Relaxed structures: Y6FeSb2

In Y6FeSb2, every Sb atom was replaced by As or Bi. Each began in the structure of Y6FeSb2, and the atoms and the lattice relaxed within its symmetry.

Y6FeSb2 (P-62m), spin-polarized, relaxed in PBEsol (VASP):
{"group": "P-62m", "cell": {"a": 8.118, "c": 4.079}, "sites": [["Fe", "1a", 0, 0, 0], ["Sb", "2d", "1/3", "2/3", 0.5], ["Y", "3f", 0, 0.5998, 0], ["Y", "3g", 0, 0.2349, 0.5]]}

Y6FeSb2 (P-62m), spin-polarized, relaxed in LDA (our DFT code):
{"group": "P-62m", "cell": {"a": 8.031, "c": 4.015}, "sites": [["Fe", "1a", 0, 0, 0], ["Sb", "2d", "1/3", "2/3", 0.5], ["Y", "3f", 0, 0.5998, 0], ["Y", "3g", 0, 0.234, 0.5]]}

Y6FeAs2 (P-62m), spin-polarized, relaxed in LDA (our DFT code):
{"group": "P-62m", "cell": {"a": 7.73, "c": 3.942}, "sites": [["As", "2d", "1/3", "2/3", 0.5], ["Fe", "1a", 0, 0, 0], ["Y", "3f", 0, 0.5891, 0], ["Y", "3g", 0, 0.2414, 0.5]]}

Y6FeAs2 (P-62m), spin-polarized, relaxed in r2SCAN (our DFT code) (doubtful):
{"group": "P-62m", "cell": {"a": 7.898, "c": 4.187}, "sites": [["As", "2d", "1/3", "2/3", 0.5], ["Fe", "1a", 0, 0, 0], ["Y", "3f", 0, 0.5857, 0], ["Y", "3g", 0, 0.2459, 0.5]]}

Y6FeBi2 (P-62m), spin-polarized, relaxed in PBEsol (VASP):
{"group": "P-62m", "cell": {"a": 8.234, "c": 4.111}, "sites": [["Bi", "2d", "1/3", "2/3", 0.5], ["Fe", "1a", 0, 0, 0], ["Y", "3f", 0, 0.6047, 0], ["Y", "3g", 0, 0.2316, 0.5]]}

Y6FeBi2 (P-62m), spin-polarized, relaxed in LDA (our DFT code):
{"group": "P-62m", "cell": {"a": 8.144, "c": 4.049}, "sites": [["Bi", "2d", "1/3", "2/3", 0.5], ["Fe", "1a", 0, 0, 0], ["Y", "3f", 0, 0.6053, 0], ["Y", "3g", 0, 0.2306, 0.5]]}

Y6FeBi2 (P-62m), spin-polarized, relaxed in r2SCAN (our DFT code):
{"group": "P-62m", "cell": {"a": 8.356, "c": 4.237}, "sites": [["Bi", "2d", "1/3", "2/3", 0.5], ["Fe", "1a", 0, 0, 0], ["Y", "3f", 0, 0.6005, 0], ["Y", "3g", 0, 0.2348, 0.5]]}

Y6FeBi2 (P-62m), held on the lattice of Y6FeSb2, spin-polarized, relaxed in PBEsol (VASP):
{"group": "P-62m", "cell": {"a": 8.118, "c": 4.079}, "sites": [["Bi", "2d", "1/3", "2/3", 0.5], ["Fe", "1a", 0, 0, 0], ["Y", "3f", 0, 0.6044, 0], ["Y", "3g", 0, 0.2322, 0.5]]}

Y6FeBi2 (P-62m), held on the lattice of Y6FeSb2, spin-polarized, relaxed in LDA (our DFT code):
{"group": "P-62m", "cell": {"a": 8.03, "c": 4.016}, "sites": [["Bi", "2d", "1/3", "2/3", 0.5], ["Fe", "1a", 0, 0, 0], ["Y", "3f", 0, 0.6045, 0], ["Y", "3g", 0, 0.2316, 0.5]]}

Y6FeBi2 (P-62m), held on the lattice of Y6FeSb2, spin-polarized, relaxed in r2SCAN (our DFT code):
{"group": "P-62m", "cell": {"a": 8.238, "c": 4.223}, "sites": [["Bi", "2d", "1/3", "2/3", 0.5], ["Fe", "1a", 0, 0, 0], ["Y", "3f", 0, 0.5999, 0], ["Y", "3g", 0, 0.2351, 0.5]]}
